Monoclinic CuMnHf2F11 from first principles

The starting structure is that of AgPdZr2F11 (C2/m), with Pd replaced by Mn, Ag replaced by Cu, and Zr replaced by Hf.

VASP relaxed the atoms and the lattice in PBE+U, with PBE PAW potentials (F, Mn_pv, Cu, Hf_pv), a 520 eV cutoff, Gaussian smearing of 0.05 eV, U = 3.9 eV on Mn d and 4×4×3 k-points along the computed cell's own vectors. r2SCAN was run once at that geometry, with no U, from the same starting spins. The spins are collinear and spin–orbit coupling is left out, so no moment has an orbital part. An atom's moment is the part within a sphere round it, so the atoms' moments needn't add up to the cell's. In a test, such moments on V to Ni lay typically 0.2 to 0.4 μB from measured ordered moments.

Computing times, on virtual CPUs of a shared server
Method | k-points | Work | Runs | Total CPU time
PBE+U (VASP) | 4×4×3 | 1 cell of 15 atoms, relaxed | 2 | 21 min
r2SCAN (VASP) | 4×4×3 | 1 cell of 15 atoms, fixed geometry | 1 | 59 min
A total includes any relaxation, mostly from another method's geometry, and further runs for band edges, spin states, other properties or references, whose cells and meshes can differ.

The PBE+U formation energy is against the pure elements, each relaxed by the same method but with no U on Mn. It includes the fitted corrections of Wang et al. (2021) that the Materials Project uses: −0.462 eV for each F and −1.668 eV for each Mn. In a test on known compounds, such values lay typically 0.05 eV per atom from measured enthalpies, and over 0.18 in one case of ten. It doesn't show whether the crystal is stable against other compounds.

The crystal is monoclinic, C2/m (No. 12), with a = 9.081 Å, b = 6.994 Å, c = 7.826 Å, β = 116.9°. These and the sites are of the conventional cell, and the computed one has 15 atoms.

Element | Site | Position | Spin moment in PBE+U (μB) | Spin moment in r2SCAN (μB)
F | 8j | 0.0051, 0.2186, 0.6989 | 0.02 | 0.02
F | 2d | 0, 1/2, 1/2 | 0.00 | 0.00
F | 4g | 0, 0.3367, 0 | 0.00 | 0.00
F | 4i | 0.2615, 0, 0.6420 | 0.02 | 0.02
F | 4i | 0.2460, 0, 0.0985 | 0.00 | 0.00
Mn | 2c | 0, 0, 1/2 | 4.70 | 4.65
Cu | 2a | 0, 0, 0 | 0.00 | 0.00
Hf | 4i | 0.4918, 0, 0.2289 | 0.01 | 0.02

Net spin moment of the 15-atom cell: PBE+U gives 5.00 μB, r2SCAN gives 5.00 μB
Formation energy: PBE+U gives −3.545 eV/atom
Volume: PBE+U gives 14.78 Å³ per atom

In PBE+U the state given has parallel spins, and a gap at the computed k-points. Its spins started with sizes of 5 μB on Mn and 1 μB on Cu. The crystal was relaxed from a start with parallel spins. No other order was tried, so the true one is left open. The relaxation kept the symmetry of the atoms and their starting spins. Any distortions of under 0.02 Å were then averaged out.